Crystal record: Zr4Co2B (Fd-3m)

The starting structure is that of Ta4Co2C (Fd-3m), with C replaced by B, and Ta replaced by Zr.

Method
VASP relaxed the atoms and the lattice in PBE, with PBE PAW potentials (B, Co, Zr_sv), a 520 eV cutoff, Gaussian smearing of 0.1 eV and 4×4×4 k-points along the computed cell's own vectors. The spins are collinear and spin–orbit coupling is left out, so no moment has an orbital part. An atom's moment is the part within a sphere round it, so the atoms' moments needn't add up to the cell's.

Computing times, on virtual CPUs of a shared server
Method | k-points | Work | Runs | Total CPU time
PBE (VASP) | 4×4×4 | 1 cell of 28 atoms, relaxed | 4 | 4 h
A total includes any relaxation, mostly from another method's geometry, and further runs for band edges, spin states, other properties or references, whose cells and meshes can differ.

The PBE formation energy is against the pure elements, each relaxed by the same method, and has no fitted corrections. In a test on known compounds, such values lay typically 0.05 eV per atom from measured enthalpies, and over 0.18 in one case of ten. It doesn't show whether the crystal is stable against other compounds.

Results
Property | Method and value
Net spin moment of the 28-atom cell | PBE gives 0.00 μB
Formation energy | PBE gives −0.252 eV/atom
Volume | PBE gives 17.02 Å³ per atom

In PBE the state given has no atom with a moment of 0.1 μB or more, and no gap or one of under 0.1 eV. Its spins started with sizes of 2.5 μB on Co. The crystal was first relaxed from a start with parallel spins, and two other patterns of signs were then tried at that geometry. Both ended with much the same moments as the first. An order that wasn't tried may lie lower. The relaxation kept the symmetry of the atoms and their starting spins. Any distortions of under 0.02 Å were then averaged out.

Structure
The crystal is cubic (Fd-3m). Its 28-atom cell in fractional coordinates:
a, b, c = 8.767, 8.767, 8.767 Å; α, β, γ = 60°, 60°, 60°
B 0.125 0.625 0.625
B 0.625 0.125 0.625
B 0.625 0.625 0.125
B 0.625 0.625 0.625
Co 0.2439 0.9187 0.9187
Co 0.9187 0.2439 0.9187
Co 0.9187 0.9187 0.2439
Co 0.9187 0.9187 0.9187
Co 0.0061 0.3313 0.3313
Co 0.3313 0.0061 0.3313
Co 0.3313 0.3313 0.0061
Co 0.3313 0.3313 0.3313
Zr 0.625 0.125 0.125
Zr 0.125 0.625 0.125
Zr 0.125 0.125 0.625
Zr 0.125 0.125 0.125
Zr 0.3075 0.3075 0.6925
Zr 0.6925 0.6925 0.3075
Zr 0.3075 0.6925 0.3075
Zr 0.6925 0.3075 0.6925
Zr 0.6925 0.3075 0.3075
Zr 0.3075 0.6925 0.6925
Zr 0.9425 0.9425 0.5575
Zr 0.5575 0.5575 0.9425
Zr 0.9425 0.5575 0.9425
Zr 0.5575 0.9425 0.5575
Zr 0.5575 0.9425 0.9425
Zr 0.9425 0.5575 0.5575

Spin moments in μB, in the same order of atoms:
PBE: 0.00 0.00 0.00 0.00 0.00 0.00 0.00 0.00 0.00 0.00 0.00 0.00 0.00 0.00 0.00 0.00 0.00 0.00 0.00 0.00 0.00 0.00 0.00 0.00 0.00 0.00 0.00 0.00